Relaxed structures: IrPtO4

Biaxial strain was applied to IrPtO4 in the (001) plane. Positive strain is tensile. Indices refer to the conventional cell of the ordered crystal (Pmmm). On the tetragonal axes of the simpler crystal in which Ir and Pt aren't told apart, (001) is of the type {110}. The atoms and the rest of the lattice relaxed, so that the only stress is the imposed one.

IrPtO4 (Pmmm), -0.5% biaxial strain in the (001) plane, relaxed in PBE (VASP):
{"group": "Pmmm", "cell": {"a": 3.197, "b": 6.407, "c": 6.475}, "sites": [["Ir", "1a", 0, 0, 0], ["Ir", "1d", 0.5, 0, 0.5], ["O", "2o", 0.5, 0.1892, 0], ["O", "2p", 0.5, 0.3069, 0.5], ["O", "2q", 0, 0, 0.3076], ["O", "2r", 0, 0.5, 0.1912], ["Pt", "1f", 0.5, 0.5, 0], ["Pt", "1g", 0, 0.5, 0.5]]}

IrPtO4 (Pmmm), -1% biaxial strain in the (001) plane, relaxed in PBE (VASP):
{"group": "Pmmm", "cell": {"a": 3.181, "b": 6.375, "c": 6.494}, "sites": [["Ir", "1a", 0, 0, 0], ["Ir", "1d", 0.5, 0, 0.5], ["O", "2o", 0.5, 0.1895, 0], ["O", "2p", 0.5, 0.307, 0.5], ["O", "2q", 0, 0, 0.3071], ["O", "2r", 0, 0.5, 0.1917], ["Pt", "1f", 0.5, 0.5, 0], ["Pt", "1g", 0, 0.5, 0.5]]}

IrPtO4 (Pmmm), -1.5% biaxial strain in the (001) plane, relaxed in PBE (VASP):
{"group": "Pmmm", "cell": {"a": 3.165, "b": 6.343, "c": 6.513}, "sites": [["Ir", "1a", 0, 0, 0], ["Ir", "1d", 0.5, 0, 0.5], ["O", "2o", 0.5, 0.1897, 0], ["O", "2p", 0.5, 0.307, 0.5], ["O", "2q", 0, 0, 0.3067], ["O", "2r", 0, 0.5, 0.1923], ["Pt", "1f", 0.5, 0.5, 0], ["Pt", "1g", 0, 0.5, 0.5]]}

IrPtO4 (Pmmm), -1.5% biaxial strain in the (001) plane, other dimensions held, relaxed in PBE (VASP):
{"group": "Pmmm", "cell": {"a": 3.165, "b": 6.343, "c": 6.457}, "sites": [["Ir", "1a", 0, 0, 0], ["Ir", "1d", 0.5, 0, 0.5], ["O", "2o", 0.5, 0.1897, 0], ["O", "2p", 0.5, 0.3072, 0.5], ["O", "2q", 0, 0, 0.307], ["O", "2r", 0, 0.5, 0.1919], ["Pt", "1f", 0.5, 0.5, 0], ["Pt", "1g", 0, 0.5, 0.5]]}
